Crystal record: MgCo5F12 (Cmmm)

The starting structure is that of LiCu5F12 (Cmmm), with Cu replaced by Co, and Li replaced by Mg.

Method
VASP relaxed the atoms and the lattice in PBE+U, with PBE PAW potentials (F, Mg, Co), a 520 eV cutoff, Gaussian smearing of 0.05 eV, U = 3.32 eV on Co d and 5×5×3 k-points along the computed cell's own vectors. r2SCAN was run once at that geometry, with no U, from the same starting spins. The spins are collinear and spin–orbit coupling is left out, so no moment has an orbital part. An atom's moment is the part within a sphere round it, so the atoms' moments needn't add up to the cell's. In a test, such moments on V to Ni lay typically 0.2 to 0.4 μB from measured ordered moments. In a test, a search of spin orders like the one below ended with antiparallel spins for three in four known antiferromagnets, and with parallel ones for seven in eight ferromagnets.

Computing times, on virtual CPUs of a shared Intel Xeon server
Method | k-points | Work | Runs | Total CPU time
PBE+U (VASP) | 5×5×3 | 1 cell of 18 atoms, relaxed | 6 | 5.7 h
r2SCAN (VASP) | 5×5×3 | 1 cell of 18 atoms, fixed geometry | 1 | 97 min
A total includes any relaxation, mostly from another method's geometry, and further runs for band edges, spin states, other properties or references, whose cells and meshes can differ.

The PBE+U formation energy is against the pure elements, each relaxed by the same method but with no U on Co. It includes the fitted corrections of Wang et al. (2021) that the Materials Project uses: −0.462 eV for each F and −1.638 eV for each Co. In a test on known compounds, such values lay typically 0.05 eV per atom from measured enthalpies, and over 0.18 in one case of ten. It doesn't show whether the crystal is stable against other compounds.

Structure
The crystal is orthorhombic (Cmmm). Its 18-atom cell in fractional coordinates:
a, b, c = 4.743, 4.743, 9.544 Å; α, β, γ = 90°, 90°, 90.03°
F 0.1958 0.1958 0.5
F 0.1945 0.1945 0.1621
F 0.1945 0.1945 0.8379
F 0.6962 0.3038 0.3324
F 0.6962 0.3038 0.6676
F 0.6998 0.3002 0
F 0.3002 0.6998 0
F 0.3038 0.6962 0.3324
F 0.3038 0.6962 0.6676
F 0.8055 0.8055 0.1621
F 0.8055 0.8055 0.8379
F 0.8042 0.8042 0.5
Mg 0 0 0
Co 0 0 0.3317
Co 0 0 0.6683
Co 0.5 0.5 0.1648
Co 0.5 0.5 0.5
Co 0.5 0.5 0.8352

Spin moments in μB, in the same order of atoms:
PBE+U: −0.02 0.00 0.00 0.02 0.02 0.05 0.05 0.02 0.02 0.00 0.00 −0.02 0.00 −2.78 −2.78 2.80 2.78 2.80
r2SCAN: −0.02 0.00 0.00 0.02 0.02 0.06 0.06 0.02 0.02 0.00 0.00 −0.02 0.00 −2.75 −2.75 2.76 2.75 2.76

Results
Net spin moment of the 18-atom cell: PBE+U gives 3.00 μB, r2SCAN gives 3.00 μB
Formation energy: PBE+U gives −2.617 eV/atom
Volume: PBE+U gives 11.93 Å³ per atom

In PBE+U the state given has antiparallel spins that don't cancel, and a gap at the computed k-points. Its spins started with sizes of 4 μB on Co. The crystal was first relaxed from a start with parallel spins, and two other patterns of signs were then tried at that geometry. The lower lay 12 meV per atom of Co below the first state, so it was relaxed in its turn and is the one given. The first had parallel spins, with a net moment of 15.00 μB for this cell. An order that wasn't tried may lie lower. The relaxation kept the symmetry of the atoms and their starting spins. Any distortions of under 0.02 Å were then averaged out.